Crystal record: YCd2Ga2 (I4/mmm)

YCd2Ga2 was modelled from YZn2Ga2 (I4/mmm) by replacing Zn by Cd.

The geometry is from r2SCAN (VASP, 520 eV cutoff) under symmetry constraints. Values from PBEsol (GPAW) and the machine-learned potential PET-OMat-S follow a separate relaxation.

Computing times, on virtual CPUs of a shared AMD EPYC server
Method | k-points | One run
r2SCAN (VASP) | 9×9×9 | not given
r2SCAN (GPAW) | 9×9×9 | 6.1 min on 4 CPUs
PBEsol (GPAW) | 9×9×9 | 2.1 min on 2 CPUs
MS-PBEl (VASP) | 9×9×9 | not given
PET-OMat-S | n/a | under 1 s on 1 CPU
One run is the wall time to compute the 5-atom cell from scratch, at fixed geometry with those k-points, plus any analysis of its bands, orbitals and charges, which differs between methods.

A machine-learned potential finds that this structure, once disturbed, distorts and gains at least 89 meV per atom. The density of states is a broadened average over interpolated bands, and can be 20% or more from the value at the Fermi level itself.

Property | Method and value
Formation energy (eV/atom) | r2SCAN gives −0.237, PBEsol gives −0.259, PET-OMat-S gives −0.186
Volume per atom (Å³) | r2SCAN gives 21.68, PBEsol gives 20.99, PET-OMat-S gives 22.40
Density of states at E_F (states/eV per atom) | r2SCAN gives 0.22, PBEsol gives 0.23

It has no band gap in r2SCAN, and the states at the Fermi level are mainly Y d and Ga p.

At 0 K, PET-OMat-S finds a vibration that is very soft or unstable.

data_YCd2Ga2
_symmetry_space_group_name_H-M 'I4/mmm'
_symmetry_Int_Tables_number 139
_cell_length_a 4.271
_cell_length_b 4.271
_cell_length_c 11.883
_cell_angle_alpha 90
_cell_angle_beta 90
_cell_angle_gamma 90
loop_
_atom_site_label
_atom_site_fract_x
_atom_site_fract_y
_atom_site_fract_z
Cd1 0 0 0.3882
Ga1 0 0.5 0.25
Y1 0 0 0